Computed properties of La2S2BrI (Pmm2)

This crystal was built from Sc2S2BrI (Pmm2) by replacing Sc by Lu, then replacing Lu by La.

How was it computed?
Structure relaxed by HSE06+D3 in the program VASP. Also run on that structure: the hybrid DSH+SOC (our DFT code). Relaxed separately: r2SCAN+D3(BJ) (our DFT code).

Computing times, on virtual CPUs of a shared AMD EPYC server
Method | k-points | One run
HSE06+D3 (VASP) | 3×3×2 | not given
r2SCAN+D3(BJ) (our DFT code) | 6×5×3 | 53 s on 1 CPU
r2SCAN+D4 (our DFT code) | 6×5×3 | 43 s on 1 CPU
DSH+SOC (our DFT code) | 4×3×2 | 5.3 min on 2 CPUs
HSE06+BSE (VASP) | 7×5×3 | not given
One run is the wall time to compute the 6-atom cell from scratch, at fixed geometry with those k-points, plus any analysis of its bands, orbitals and charges, which differs between methods. One run of DSH+SOC (our DFT code) leaves out the run for its permittivity. Semilocal runs correct the energies, forces and stresses of HSE06+D3 (VASP) for a coarse k-mesh, and a single run's time leaves them out. The time of a method with +BSE in its name includes its semilocal bands and screening, but not the run whose gap it borrows.

A machine-learned potential finds that this structure, once disturbed, distorts and gains at least 63 meV per atom. The formation energy's elemental references include the Br2 molecule, the I2 molecule and the S8 molecule. HSE06+D3 (VASP): In tests on layered crystals, this functional mostly had a layer's own lattice within 1%, but put the layers 2 to 3% too far apart. DSH is the doubly screened hybrid on PBE, with full exact exchange at short range, a share 1/ε∞ at long range, and a range that follows from the valence electrons' density. By the cell's electronic permittivity in r2SCAN, 1/ε∞ is 23.9%. The HSE06+D3 k-mesh is coarse, which can put its gap about 0.1 eV off.

What does the calculation predict?
Band gap (eV): HSE06+D3 gives 3.94, r2SCAN+D3(BJ) gives 3.18, DSH+SOC gives 4.81
Formation energy (eV/atom): r2SCAN+D3(BJ) gives −2.418
Volume per atom (Å³): HSE06+D3 gives 36.80, r2SCAN+D3(BJ) gives 34.93
Harmonic-mean hole mass (m_e): r2SCAN+D3(BJ) gives 0.90

rVV10 in our DFT code disagrees on the harmonic-mean hole mass, giving 1.16 m_e. LDA in the program VASP has no result, as its relaxation didn't settle in 14 steps. Local-orbital optB88-vdW in the program SIESTA has no result, as its relaxation didn't settle in 14 steps.

What is known of its stability?
At 0 K, HSE06+D3 finds no imaginary vibration at the zone centre, though rVV10 in our DFT code finds a vibration that is very soft or unstable.

Where are the atoms?
data_La2S2BrI
_symmetry_space_group_name_H-M 'Pmm2'
_symmetry_Int_Tables_number 25
_cell_length_a 4.477
_cell_length_b 5.481
_cell_length_c 8.997
_cell_angle_alpha 90
_cell_angle_beta 90
_cell_angle_gamma 90
loop_
_atom_site_label
_atom_site_fract_x
_atom_site_fract_y
_atom_site_fract_z
S1 0 0.5 0.0575
S2 0.5 0 0.1748
La1 0 0 0.971
La2 0.5 0.5 0.2578
Br1 0.5 0 0.7541
I1 0 0.5 0.5109